RbK3I4 (Cmmm)

RbK3I4 was derived from RbTl3I4 (Cmmm) by replacing Tl by K.

Structure relaxed by HSE06 in the program VASP. Also run on that structure: evGW@r2SCAN (VASP). Relaxed separately: r2SCAN (VASP) and the machine-learned potential SevenNet-0.

Computing times, on virtual CPUs of a shared Intel Xeon server
Method | k-points | One run
HSE06 (VASP) | 2×2×3 | not given
r2SCAN (VASP) | 3×3×5 | not given
rSCAN (GPAW) | 3×3×5 | 4.6 min on 2 CPUs
DSH (VASP) | 2×2×3 | not given
evGW@r2SCAN (VASP) | 2×2×2 | not given
SevenNet-0 | n/a | under 1 s on 1 CPU
One run is the wall time to compute the 8-atom cell from scratch, at fixed geometry with those k-points, plus any analysis of its bands, orbitals and charges, which differs between methods. One run of DSH (VASP) leaves out the run for its permittivity. Semilocal runs correct the energies, forces and stresses of HSE06 (VASP) for a coarse k-mesh, and a single run's time leaves them out.

The evGW@r2SCAN gap is rough, as its basis and k-mesh aren't fully converged. evGW@r2SCAN tends to overestimate gaps. Spin-orbit coupling is left out of the properties listed below, though the crystal holds I. The formation energy's elemental references include the I2 molecule. The HSE06 k-mesh is coarse, which can put its gap about 0.05 eV off.

data_RbK3I4
_symmetry_space_group_name_H-M 'Cmmm'
_symmetry_Int_Tables_number 65
_cell_length_a 10.221
_cell_length_b 14.452
_cell_length_c 5.108
_cell_angle_alpha 90
_cell_angle_beta 90
_cell_angle_gamma 90
loop_
_atom_site_label
_atom_site_fract_x
_atom_site_fract_y
_atom_site_fract_z
Rb1 0 0 0
I1 0.2573 0 0.5
I2 0 0.2536 0
K1 0 0.5 0
K2 0.25 0.25 0.5

Rb has 6 I at 3.66 to 3.67 Å; K has 6 I at 3.56 to 3.61 Å.

Property | HSE06 | evGW@r2SCAN | r2SCAN | SevenNet-0
Band gap (eV) | 4.84 | 6.98 | 4.52 | n/a
Formation energy (eV/atom) | −1.685 | n/a | −1.828 | −1.624
Volume per atom (Å³) | 47.16 | n/a | 46.18 | 48.03
Bulk modulus (GPa) | 11 | n/a | 12 | 11
Harmonic-mean electron mass (m_e) | n/a | n/a | 0.342 | n/a
Harmonic-mean hole mass (m_e) | n/a | n/a | 1.13 | n/a

In HSE06 the gap is direct; the valence edge is mainly I p; the conduction edge is mainly I s and K s.

At 0 K, PBEsol in the program VASP finds no imaginary vibration at the zone centre.